Relaxed structures: TiSeTe

Biaxial strain was applied to TiSeTe in the (0001) plane. Positive strain is tensile. The atoms and the rest of the lattice relaxed, so that the only stress is the imposed one.

TiSeTe (P-6m2), -1.5% biaxial strain in the (0001) plane, relaxed in rev-vdW-DF2 (VASP):
{"group": "P-6m2", "cell": {"a": 3.528, "c": 13.353}, "sites": [["Se", "2g", 0, 0, 0.1198], ["Te", "2i", "2/3", "1/3", 0.3602], ["Ti", "1b", 0, 0, 0.5], ["Ti", "1e", "2/3", "1/3", 0]]}

TiSeTe (P-6m2), +1.5% biaxial strain in the (0001) plane, relaxed in rev-vdW-DF2 (VASP):
{"group": "P-6m2", "cell": {"a": 3.636, "c": 13.024}, "sites": [["Se", "2g", 0, 0, 0.1206], ["Te", "2i", "2/3", "1/3", 0.361], ["Ti", "1b", 0, 0, 0.5], ["Ti", "1e", "2/3", "1/3", 0]]}

TiSeTe (P-6m2), +3% biaxial strain in the (0001) plane, relaxed in rev-vdW-DF2 (VASP):
{"group": "P-6m2", "cell": {"a": 3.69, "c": 12.871}, "sites": [["Se", "2g", 0, 0, 0.1209], ["Te", "2i", "2/3", "1/3", 0.3612], ["Ti", "1b", 0, 0, 0.5], ["Ti", "1e", "2/3", "1/3", 0]]}

TiSeTe (P-6m2), +3% biaxial strain in the (0001) plane, other dimensions held, relaxed in rev-vdW-DF2 (VASP):
{"group": "P-6m2", "cell": {"a": 3.69, "c": 13.171}, "sites": [["Se", "2g", 0, 0, 0.1186], ["Te", "2i", "2/3", "1/3", 0.3637], ["Ti", "1b", 0, 0, 0.5], ["Ti", "1e", "2/3", "1/3", 0]]}
